Relaxed structures: BaSrCa2Sn2

In BaSrCa2Sn2, every Sn atom was replaced by Si or Ge. Each began in the structure of BaSrCa2Sn2, and the atoms and the lattice relaxed within its symmetry.

BaSrCa2Si2 (Pmn21), relaxed in PBEsol:
{"group": "Pmn2_1", "cell": {"a": 4.942, "b": 8.197, "c": 9.036}, "sites": [["Ba", "2a", 0, 0.2706, 0.6778], ["Ca", "2a", 0, 0.3991, 0.0751], ["Ca", "2a", 0, 0.8924, 0.4265], ["Si", "2a", 0, 0.029, 0.1077], ["Si", "2a", 0, 0.5192, 0.3938], ["Sr", "2a", 0, 0.7766, 0.8191]]}

BaSrCa2Si2 (Pmn21), relaxed in r2SCAN:
{"group": "Pmn2_1", "cell": {"a": 5.003, "b": 8.326, "c": 9.134}, "sites": [["Ba", "2a", 0, 0.2705, 0.6781], ["Ca", "2a", 0, 0.398, 0.0755], ["Ca", "2a", 0, 0.8916, 0.4263], ["Si", "2a", 0, 0.0299, 0.1061], ["Si", "2a", 0, 0.5199, 0.3944], ["Sr", "2a", 0, 0.7763, 0.8196]]}

BaSrCa2Ge2 (Pmn21), relaxed in PBEsol:
{"group": "Pmn2_1", "cell": {"a": 4.967, "b": 8.235, "c": 9.068}, "sites": [["Ba", "2a", 0, 0.2705, 0.6776], ["Ca", "2a", 0, 0.3989, 0.0753], ["Ca", "2a", 0, 0.8923, 0.4263], ["Ge", "2a", 0, 0.0286, 0.1074], ["Ge", "2a", 0, 0.5192, 0.394], ["Sr", "2a", 0, 0.7766, 0.8193]]}

BaSrCa2Ge2 (Pmn21), relaxed in r2SCAN:
{"group": "Pmn2_1", "cell": {"a": 5.02, "b": 8.353, "c": 9.148}, "sites": [["Ba", "2a", 0, 0.2705, 0.6778], ["Ca", "2a", 0, 0.3978, 0.0758], ["Ca", "2a", 0, 0.8916, 0.426], ["Ge", "2a", 0, 0.0296, 0.1058], ["Ge", "2a", 0, 0.5201, 0.3946], ["Sr", "2a", 0, 0.7765, 0.8199]]}

BaSrCa2Ge2 (Pmn21), held on the lattice of BaSrCa2Sn2, relaxed in HSE06:
{"group": "Pmn2_1", "cell": {"a": 5.243, "b": 8.685, "c": 9.708}, "sites": [["Ba", "2a", 0, 0.2737, 0.6748], ["Ca", "2a", 0, 0.3932, 0.0719], ["Ca", "2a", 0, 0.888, 0.4316], ["Ge", "2a", 0, 0.0272, 0.1042], ["Ge", "2a", 0, 0.5193, 0.3935], ["Sr", "2a", 0, 0.7782, 0.824]]}

BaSrCa2Ge2 (Pmn21), held on the lattice of BaSrCa2Sn2, relaxed in PBEsol:
{"group": "Pmn2_1", "cell": {"a": 5.189, "b": 8.526, "c": 9.547}, "sites": [["Ba", "2a", 0, 0.2735, 0.6751], ["Ca", "2a", 0, 0.3942, 0.0731], ["Ca", "2a", 0, 0.8886, 0.4299], ["Ge", "2a", 0, 0.0271, 0.1049], ["Ge", "2a", 0, 0.5196, 0.3942], ["Sr", "2a", 0, 0.7788, 0.8228]]}

BaSrCa2Ge2 (Pmn21), held on the lattice of BaSrCa2Sn2, relaxed in r2SCAN:
{"group": "Pmn2_1", "cell": {"a": 5.244, "b": 8.679, "c": 9.65}, "sites": [["Ba", "2a", 0, 0.2745, 0.6751], ["Ca", "2a", 0, 0.3929, 0.0734], ["Ca", "2a", 0, 0.8873, 0.4303], ["Ge", "2a", 0, 0.0289, 0.103], ["Ge", "2a", 0, 0.521, 0.3946], ["Sr", "2a", 0, 0.7799, 0.8236]]}
